Relaxed structures: Pb4Sn3S7

In Pb4Sn3S7, one S atom in 21 (site 2 of 7) was replaced by As, Sb or I. All runs used one cell of 42 atoms, in which the atoms and the lattice relaxed.

Pb4Sn3S7 (Cm), relaxed in PBEsol (our DFT code):
{"group": "Cm", "cell": {"a": 7.141, "b": 4.126, "c": 23.704, "beta": 95.83}, "sites": [["Pb", "2a", 0.0723, 0.5, 0.716], ["Pb", "2a", 0.1441, 0, 0.4314], ["Pb", "2a", 0.2126, 0.5, 0.1388], ["Pb", "2a", 0.4283, 0, 0.2851], ["S", "2a", 0.002, 0.5, 0.5051], ["S", "2a", 0.0705, 0, 0.2119], ["S", "2a", 0.1424, 0.5, 0.9274], ["S", "2a", 0.2142, 0, 0.6425], ["S", "2a", 0.2862, 0.5, 0.3583], ["S", "2a", 0.3547, 0, 0.0651], ["S", "2a", 0.4301, 0.5, 0.7897], ["Sn", "2a", 0.2859, 0, 0.8584], ["Sn", "2a", 0.3584, 0.5, 0.5737], ["Sn", "2a", 0.4984, 0.5, 0.9964]]}

Pb4Sn3S7 (Cm), relaxed in MS1 (VASP):
{"group": "Cm", "cell": {"a": 7.239, "b": 4.182, "c": 24.022, "beta": 95.8}, "sites": [["Pb", "2a", 0.072, 0.5, 0.7155], ["Pb", "2a", 0.144, 0, 0.4311], ["Pb", "2a", 0.2128, 0.5, 0.139], ["Pb", "2a", 0.4284, 0, 0.2851], ["S", "2a", 0.0018, 0.5, 0.505], ["S", "2a", 0.0708, 0, 0.2124], ["S", "2a", 0.1425, 0.5, 0.9275], ["S", "2a", 0.2142, 0, 0.6428], ["S", "2a", 0.2863, 0.5, 0.3586], ["S", "2a", 0.3551, 0, 0.0659], ["S", "2a", 0.4299, 0.5, 0.7894], ["Sn", "2a", 0.2854, 0, 0.8578], ["Sn", "2a", 0.3585, 0.5, 0.5734], ["Sn", "2a", 0.4982, 0.5, 0.9964]]}

Pb4Sn3S7 (Cm), relaxed in HSE06 (our DFT code):
{"group": "Cm", "cell": {"a": 7.255, "b": 4.192, "c": 24.023, "beta": 95.75}, "sites": [["Pb", "2a", 0.0715, 0.5, 0.7147], ["Pb", "2a", 0.2861, 0, 0.8606], ["Pb", "2a", 0.3568, 0.5, 0.569], ["Pb", "2a", 0.4286, 0, 0.2843], ["S", "2a", 0.0698, 0, 0.211], ["S", "2a", 0.1455, 0.5, 0.9338], ["S", "2a", 0.2138, 0, 0.6419], ["S", "2a", 0.2858, 0.5, 0.3577], ["S", "2a", 0.3576, 0, 0.0723], ["S", "2a", 0.4296, 0.5, 0.7876], ["S", "2a", 0.498, 0, 0.4958], ["Sn", "2a", 0.1435, 0, 0.4267], ["Sn", "2a", 0.2141, 0.5, 0.1418], ["Sn", "2a", 0.4993, 0.5, 0.0029]]}

As substituting for S (site 2 of 7) in Pb4Sn3S7 (Cm), 1 in 21, relaxed in PBEsol (our DFT code):
42
Lattice="6.1654 -3.5596 0.0281 6.1872 3.5973 0.014 -1.9749 1.1402 23.5256" pbc="T T T"
S 2.077 -1.183 1.523
S 6.18 -1.194 1.537
S 4.155 2.381 1.542
Pb 2.082 1.19 3.255
Pb 6.202 1.199 3.265
Pb 10.315 1.212 3.283
S 4.147 -0.001 4.984
S 8.264 0.009 5.006
S 6.214 3.578 4.984
Pb 6.201 -1.19 6.729
Pb 4.153 2.382 6.714
Pb 8.27 2.394 6.729
S 4.143 -2.391 8.446
S 2.094 1.18 8.432
S 6.211 1.194 8.433
Pb 4.152 -0.003 10.175
Pb 8.264 0.009 10.191
Pb 6.218 3.575 10.175
S 2.109 -1.198 11.895
S 6.209 -1.214 11.909
S 4.145 2.387 11.886
Sn 2.101 1.178 13.518
Sn 10.335 1.201 13.546
Sn 6.216 1.191 13.554
S 4.189 -0.002 15.112
S 8.244 0.02 15.121
S 6.235 3.542 15.112
Pb 6.222 -1.184 16.889
Pb 4.182 2.365 16.886
Pb 8.276 2.373 16.889
S 4.176 -2.411 18.641
S 2.128 1.161 18.627
As 6.233 1.181 18.645
Sn 4.188 -0.001 20.211
Sn 8.275 0.002 20.218
Sn 6.234 3.543 20.211
S 6.243 -1.185 21.893
S 4.258 2.321 21.877
S 8.287 2.355 21.893
Sn 2.14 1.152 23.437
Sn 6.268 1.161 23.427
Sn 4.19 -2.417 23.451

As substituting for S (site 2 of 7) in Pb4Sn3S7 (Cm), 1 in 21, relaxed in r2SCAN (our DFT code) (doubtful: the cells may differ in a second way, such as a distortion that only some of them made, so their differences needn't come from the stated change):
42
Lattice="6.3321 -3.6558 -0.0091 6.3048 3.6085 -0.0045 -2.1355 1.2329 23.8064" pbc="T T T"
S 6.367 -1.37 1.55
S 2.25 -1.189 1.554
S 4.291 2.355 1.56
Pb 4.204 -2.408 3.313
Pb 2.067 1.203 3.318
Pb 6.307 1.191 3.322
S 4.33 -0.049 5.009
S 6.392 3.523 5.009
S 8.481 -0.064 5.051
Pb 6.332 -1.224 6.792
Pb 4.199 2.408 6.798
Pb 8.411 2.377 6.792
S 6.387 1.145 8.452
S 10.599 1.119 8.512
S 2.183 1.166 8.521
Pb 4.181 0.021 10.274
Pb 8.41 -0.023 10.269
Pb 6.257 3.617 10.274
S 6.389 -1.318 11.983
S 2.216 -1.234 11.988
S 4.214 2.4 11.955
Sn 1.961 1.289 13.647
Sn 10.381 1.25 13.638
Sn 6.205 1.25 13.708
S 8.388 -0.01 15.21
S 4.308 -0.045 15.264
S 6.378 3.54 15.264
Pb 6.23 -1.159 17.051
Pb 8.304 2.432 17.051
Pb 4.106 2.462 17.058
S 10.591 1.123 18.761
S 2.176 1.171 18.77
As 6.269 1.213 18.846
Sn 4.091 0.161 20.373
Sn 6.091 3.625 20.373
Sn 8.236 0.077 20.499
S 4.332 2.331 22.028
S 6.371 -1.126 22.173
S 8.345 2.294 22.173
Sn 6.226 1.238 23.643
Sn 4.037 -2.326 23.754
Sn 1.913 1.307 23.759

As substituting for S (site 2 of 7) in Pb4Sn3S7 (Cm), 1 in 21, relaxed in HSE06 (our DFT code) (doubtful: the cells may differ in a second way, such as a distortion that only some of them made, so their differences needn't come from the stated change):
42
Lattice="6.2756 -3.6232 -0.0047 6.2721 3.6171 -0.0024 -2.1051 1.2154 23.8236" pbc="T T T"
S 6.207 -1.323 1.548
S 2.156 -1.093 1.55
S 4.247 2.374 1.576
Pb 4.173 -2.409 3.298
Pb 2.08 1.212 3.301
Pb 6.25 1.217 3.313
S 4.234 0.003 5.002
S 6.293 3.57 5.002
S 8.357 0.001 5.103
Pb 6.283 -1.183 6.792
Pb 4.171 2.417 6.799
Pb 8.346 2.388 6.792
S 6.302 1.187 8.456
S 10.457 1.171 8.547
S 2.118 1.22 8.552
Pb 4.166 0.024 10.288
Pb 8.377 -0.011 10.275
Pb 6.242 3.618 10.288
S 6.278 -1.309 12.019
S 2.18 -1.161 12.021
S 4.149 2.43 11.968
Sn 4.165 -2.37 13.64
Sn 2.042 1.199 13.643
Sn 6.254 1.215 13.776
S 4.273 -0.008 15.265
S 8.278 0.046 15.292
S 6.322 3.541 15.265
Pb 6.26 -1.187 17.076
Pb 4.151 2.429 17.084
Pb 8.337 2.41 17.076
S 10.453 1.146 18.804
S 2.138 1.236 18.809
As 6.262 1.21 18.829
Sn 8.297 0.035 20.425
Sn 4.18 0.11 20.429
Sn 6.174 3.563 20.429
S 4.308 2.338 22.054
S 6.261 -1.099 22.162
S 8.261 2.366 22.162
Sn 6.252 1.216 23.641
Sn 4.109 -2.326 23.762
Sn 1.976 1.226 23.764

Sb substituting for S (site 2 of 7) in Pb4Sn3S7 (Cm), 1 in 21, relaxed in PBEsol (our DFT code):
42
Lattice="6.1909 -3.5743 0.0118 6.2037 3.5965 0.0059 -2.03 1.172 23.645" pbc="T T T"
S 2.076 -1.188 1.575
S 6.199 -1.196 1.58
S 4.155 2.387 1.593
Pb 4.135 -2.386 3.288
Pb 2.075 1.194 3.282
Pb 6.211 1.2 3.277
S 4.149 0.004 5.025
S 8.277 0.007 5.037
S 6.216 3.583 5.025
Pb 6.209 -1.19 6.73
Pb 4.149 2.39 6.725
Pb 8.279 2.396 6.73
S 6.215 1.197 8.45
S 4.145 -2.391 8.483
S 2.083 1.187 8.477
Pb 4.153 0.004 10.172
Pb 8.27 0.011 10.178
Pb 6.218 3.58 10.172
S 2.123 -1.176 11.923
S 6.211 -1.243 11.929
S 4.11 2.412 11.916
Sn 2.082 1.194 13.504
Sn 10.342 1.204 13.516
Sn 6.213 1.198 13.556
S 4.21 0.032 15.142
S 8.215 0.042 15.147
S 6.222 3.516 15.142
Pb 2.105 -1.183 16.86
Pb 6.208 -1.224 16.865
Pb 4.12 2.407 16.867
S 4.163 -2.393 18.746
S 2.094 1.173 18.74
Sb 6.226 1.191 18.76
Sn 4.054 -0.051 20.348
Sn 0.012 0.096 20.342
Sn 8.377 -0.051 20.366
S 6.225 -1.13 22.052
S 4.248 2.333 22.061
S 8.235 2.352 22.052
Sn 6.235 1.186 23.535
Sn 4.158 -2.401 23.609
Sn 2.099 1.181 23.603

Sb substituting for S (site 2 of 7) in Pb4Sn3S7 (Cm), 1 in 21, relaxed in r2SCAN (our DFT code) (doubtful: the cells may differ in a second way, such as a distortion that only some of them made, so their differences needn't come from the stated change):
42
Lattice="6.3261 -3.6524 0.0028 6.3076 3.6204 0.0014 -2.1006 1.2128 24.1338" pbc="T T T"
S 6.298 -1.361 1.666
S 2.213 -1.133 1.664
S 4.2 2.416 1.806
Pb 2.08 1.233 3.331
Pb 10.491 1.192 3.334
Pb 6.25 1.233 3.352
S 4.3 0.019 5.179
S 8.422 -0.021 5.245
S 6.326 3.529 5.179
Pb 6.326 -1.198 6.825
Pb 4.212 2.41 6.825
Pb 8.393 2.382 6.825
S 6.366 1.166 8.574
S 2.129 1.194 8.748
S 10.55 1.169 8.751
Pb 4.223 0.002 10.316
Pb 8.431 -0.026 10.317
Pb 6.302 3.604 10.316
S 6.348 -1.417 12.187
S 2.287 -1.148 12.185
S 4.108 2.47 12.177
Sn 4.235 -2.431 13.654
Sn 2.108 1.19 13.652
Sn 6.3 1.204 13.9
S 4.383 0.023 15.464
S 8.29 0.055 15.505
S 6.364 3.455 15.464
Pb 6.317 -1.219 17.093
Pb 8.407 2.401 17.093
Pb 4.187 2.424 17.203
Sb 6.357 1.171 19.095
S 10.515 1.054 19.165
S 2.212 1.281 19.163
Sn 8.552 -0.096 20.649
Sn 4.083 0.088 20.722
Sn 6.158 3.682 20.722
S 4.465 2.264 22.334
S 2.05 -1.168 22.631
S 6.248 -1.202 22.633
Sn 6.32 1.192 23.938
Sn 4.115 -2.263 24.111
Sn 1.903 1.21 24.11

Sb substituting for S (site 2 of 7) in Pb4Sn3S7 (Cm), 1 in 21, relaxed in HSE06 (our DFT code) (doubtful: the cells may differ in a second way, such as a distortion that only some of them made, so their differences needn't come from the stated change):
42
Lattice="6.3245 -3.6515 -0.0103 6.3068 3.6207 -0.0052 -2.1377 1.2342 24.054" pbc="T T T"
S 6.293 -1.344 1.638
S 2.197 -1.137 1.643
S 4.162 2.438 1.761
Pb 2.071 1.238 3.314
Pb 10.481 1.198 3.304
Pb 6.22 1.25 3.336
S 4.284 0.032 5.136
S 6.306 3.536 5.136
S 8.394 -0.005 5.183
Pb 6.308 -1.17 6.793
Pb 4.202 2.416 6.806
Pb 8.36 2.384 6.793
S 6.344 1.179 8.507
S 2.118 1.207 8.704
S 10.531 1.173 8.694
Pb 4.196 0.015 10.29
Pb 8.438 -0.03 10.278
Pb 6.278 3.621 10.29
S 6.334 -1.419 12.128
S 2.282 -1.134 12.133
S 4.094 2.477 12.095
Sn 4.237 -2.415 13.615
Sn 2.096 1.179 13.62
Sn 6.301 1.203 13.881
S 4.377 0.015 15.4
S 6.368 3.464 15.4
S 8.262 0.071 15.452
Pb 6.31 -1.21 17.066
Pb 4.17 2.434 17.143
Pb 8.396 2.402 17.066
Sb 6.318 1.193 19.017
S 10.488 1.058 19.057
S 2.196 1.302 19.067
Sn 8.531 -0.084 20.551
Sn 4.065 0.119 20.671
Sn 6.122 3.682 20.671
S 4.369 2.319 22.271
S 6.214 -1.164 22.531
S 8.308 2.462 22.531
Sn 6.276 1.218 23.872
Sn 4.084 -2.23 24.009
Sn 1.859 1.219 24.014

I substituting for S (site 2 of 7) in Pb4Sn3S7 (Cm), 1 in 21, relaxed in PBEsol (our DFT code):
42
Lattice="6.2224 -3.5925 -0.037 6.1914 3.5388 -0.0185 -2.1802 1.2587 24.0248" pbc="T T T"
Sn 6.218 -3.583 0.002
Sn 4.128 -0.019 0.02
Sn 8.271 -0.033 -0.016
S 2.067 -1.185 1.602
S 6.198 -1.216 1.584
S 4.122 2.362 1.606
Pb 10.322 1.151 3.349
Pb 2.049 1.191 3.386
Pb 6.185 1.172 3.369
S 4.118 -0.004 5.083
S 8.252 -0.022 5.074
S 6.169 3.549 5.083
Pb 6.184 -1.194 6.811
Pb 4.098 2.376 6.83
Pb 8.233 2.355 6.811
S 6.169 1.181 8.548
S 4.112 -2.373 8.572
S 2.027 1.2 8.59
Pb 4.098 0.011 10.275
Pb 8.229 -0.009 10.252
Pb 6.147 3.559 10.275
S 2.051 -1.151 12.07
S 6.16 -1.219 12.051
S 4.052 2.403 12.071
Sn 4.096 -2.359 13.616
Sn 2.007 1.207 13.635
Sn 6.141 1.197 13.654
S 8.133 0.047 15.311
S 4.148 0.061 15.327
S 6.128 3.491 15.327
Pb 6.142 -1.377 16.981
Pb 2.179 -1.055 17
Pb 3.872 2.507 17.005
I 6.119 1.209 18.91
S 1.982 1.233 18.995
S 10.252 1.188 18.958
Sn 8.401 -0.108 20.727
Sn 3.824 -0.08 20.754
Sn -0.103 0.303 20.773
S 6.107 -1.111 22.338
S 8.122 2.38 22.338
S 4.074 2.39 22.352

I substituting for S (site 2 of 7) in Pb4Sn3S7 (Cm), 1 in 21, relaxed in r2SCAN (our DFT code) (doubtful: the cells may differ in a second way, such as a distortion that only some of them made, so their differences needn't come from the stated change):
42
Lattice="6.3169 -3.647 -0.0393 6.2818 3.5863 -0.0196 -2.2177 1.2804 24.4848" pbc="T T T"
Sn 8.401 -0.041 0.05
S 6.366 -1.2 1.689
S 8.386 2.3 1.689
S 4.091 2.447 1.712
Pb 2.083 1.203 3.401
Pb 6.283 1.181 3.382
Pb 10.481 1.161 3.362
S 4.188 -0.003 5.247
S 8.364 -0.02 5.161
S 6.261 3.588 5.247
Pb 6.28 -1.215 6.864
Pb 4.181 2.395 6.887
Pb 8.356 2.382 6.864
S 6.25 1.2 8.692
S 4.184 -2.406 8.775
S 2.059 1.207 8.795
Pb 4.173 0.007 10.381
Pb 8.361 -0.019 10.351
Pb 6.245 3.596 10.381
S 6.257 -1.3 12.296
S 2.137 -1.142 12.315
S 4.041 2.475 12.312
Sn 4.166 -2.398 13.746
Sn 2.043 1.218 13.766
Sn 6.246 1.203 13.944
S 4.255 0.094 15.681
S 8.189 0.081 15.653
S 6.21 3.481 15.681
Pb 6.229 -1.358 17.224
Pb 2.173 -1.089 17.243
Pb 3.957 2.524 17.246
I 6.191 1.234 19.233
S 10.386 1.212 19.485
S 1.99 1.26 19.524
Sn 3.833 -0.094 21.132
Sn 8.552 -0.129 21.095
Sn -0.12 0.354 21.151
S 6.184 -1.251 22.869
S 2.058 -1.103 22.889
S 4.006 2.496 22.872
Sn 4.098 -2.357 24.43
Sn 1.972 1.257 24.449

I substituting for S (site 2 of 7) in Pb4Sn3S7 (Cm), 1 in 21, relaxed in MS1 (VASP) (doubtful: the cells may differ in a second way, such as a distortion that only some of them made, so their differences needn't come from the stated change):
42
Lattice="6.3183 -3.6478 -0.0544 6.2801 3.5818 -0.0272 -2.262 1.306 24.4944" pbc="T T T"
Sn 4.235 -0.041 -0.007
Sn 6.314 3.56 -0.007
S 6.282 -1.208 1.658
S 4.122 2.425 1.721
S 8.349 2.371 1.658
Pb 10.487 1.148 3.346
Pb 2.093 1.199 3.4
Pb 6.286 1.176 3.373
S 4.15 0.012 5.22
S 8.344 -0.013 5.18
S 6.226 3.608 5.22
Pb 6.279 -1.215 6.856
Pb 4.168 2.399 6.885
Pb 8.353 2.378 6.856
S 6.226 1.21 8.721
S 4.145 -2.391 8.753
S 2.025 1.232 8.78
Pb 8.357 -0.02 10.35
Pb -0.04 0.023 10.413
Pb 4.159 0.001 10.386
S 6.212 -1.233 12.296
S 2.055 -1.137 12.323
S 4.059 2.462 12.316
Sn 4.176 -2.4 13.787
Sn 2.048 1.21 13.814
Sn 6.233 1.207 13.879
S 4.165 0.09 15.67
S 8.191 0.076 15.657
S 6.166 3.555 15.67
Pb 6.22 -1.338 17.248
Pb 2.15 -1.091 17.275
Pb 3.949 2.525 17.251
I 6.144 1.258 19.295
S 10.321 1.224 19.408
S 1.943 1.305 19.462
Sn 8.546 -0.129 21.035
Sn 3.813 -0.103 21.145
Sn -0.123 0.375 21.173
S 6.082 -1.153 22.837
S 4.035 2.475 22.847
S 1.921 -1.064 22.864
Sn 6.171 1.242 24.434

I substituting for S (site 2 of 7) in Pb4Sn3S7 (Cm), 1 in 21, relaxed in HSE06 (our DFT code) (doubtful: the cells may differ in a second way, such as a distortion that only some of them made, so their differences needn't come from the stated change):
42
Lattice="6.3269 -3.6529 -0.0158 6.3046 3.6141 -0.0079 -2.1539 1.2436 24.3056" pbc="T T T"
Sn 8.422 -0.026 0.121
S 6.409 -1.23 1.676
S 8.458 2.319 1.676
S 4.09 2.475 1.731
Pb 2.096 1.225 3.412
Pb 6.295 1.201 3.41
Pb 10.503 1.174 3.396
S 8.394 -0.01 5.139
S 4.242 0.01 5.219
S 6.301 3.575 5.219
Pb 6.298 -1.211 6.862
Pb 4.217 2.401 6.872
Pb 8.386 2.406 6.862
S 6.306 1.195 8.616
S 4.221 -2.427 8.735
S 2.095 1.198 8.743
Pb 4.195 0.001 10.339
Pb 8.408 -0.018 10.324
Pb 6.284 3.621 10.339
S 6.311 -1.339 12.211
S 2.199 -1.156 12.219
S 4.091 2.474 12.218
Sn 4.195 -2.415 13.668
Sn 2.073 1.215 13.676
Sn 6.277 1.212 13.905
S 4.323 0.061 15.569
S 8.256 0.07 15.574
S 6.297 3.48 15.569
Pb 6.278 -1.378 17.116
Pb 2.216 -1.108 17.124
Pb 4.003 2.525 17.183
I 6.276 1.213 19.072
S 10.481 1.149 19.326
S 2.107 1.255 19.341
Sn 8.656 -0.161 20.924
Sn 3.9 -0.051 21.012
Sn -0.122 0.288 21.02
S 4.12 2.458 22.605
S 6.243 -1.332 22.73
S 2.158 -1.101 22.738
Sn 4.16 -2.348 24.284
Sn 1.997 1.211 24.292
